Relaxed structures: RuB2

A uniaxial stress strained RuB2 along [100]. Positive strain is tensile. The atoms and the rest of the lattice relaxed, so that the only stress is the imposed one.

RuB2 (Pmmn), -0.8% uniaxial strain along [100], relaxed in PBEsol (our DFT code):
{"group": "Pmmn", "origin": 2, "cell": {"a": 2.827, "b": 4.638, "c": 4.027}, "sites": [["B", "4e", 0.25, 0.0549, 0.6378], ["Ru", "2a", 0.25, 0.25, 0.1517]]}

RuB2 (Pmmn), -1.6% uniaxial strain along [100], relaxed in PBEsol (our DFT code):
{"group": "Pmmn", "origin": 2, "cell": {"a": 2.804, "b": 4.65, "c": 4.031}, "sites": [["B", "4e", 0.25, 0.0559, 0.6381], ["Ru", "2a", 0.25, 0.25, 0.1519]]}

RuB2 (Pmmn), -2.4% uniaxial strain along [100], relaxed in PBEsol (our DFT code):
{"group": "Pmmn", "origin": 2, "cell": {"a": 2.781, "b": 4.661, "c": 4.034}, "sites": [["B", "4e", 0.25, 0.0568, 0.6384], ["Ru", "2a", 0.25, 0.25, 0.1518]]}

RuB2 (Pmmn), -2.4% uniaxial strain along [100], relaxed in r2SCAN (our DFT code):
{"group": "Pmmn", "origin": 2, "cell": {"a": 2.799, "b": 4.676, "c": 4.05}, "sites": [["B", "4e", 0.25, 0.0569, 0.6383], ["Ru", "2a", 0.25, 0.25, 0.1539]]}

RuB2 (Pmmn), -2.4% uniaxial strain along [100], relaxed in PBE (CP2K):
{"group": "Pmmn", "origin": 2, "cell": {"a": 2.805, "b": 4.696, "c": 4.071}, "sites": [["B", "4e", 0.25, 0.0577, 0.6369], ["Ru", "2a", 0.25, 0.25, 0.1525]]}

RuB2 (Pmmn), -2.4% uniaxial strain along [100], other dimensions held, relaxed in PBEsol (our DFT code):
{"group": "Pmmn", "origin": 2, "cell": {"a": 2.781, "b": 4.625, "c": 4.024}, "sites": [["B", "4e", 0.25, 0.0563, 0.638], ["Ru", "2a", 0.25, 0.25, 0.151]]}
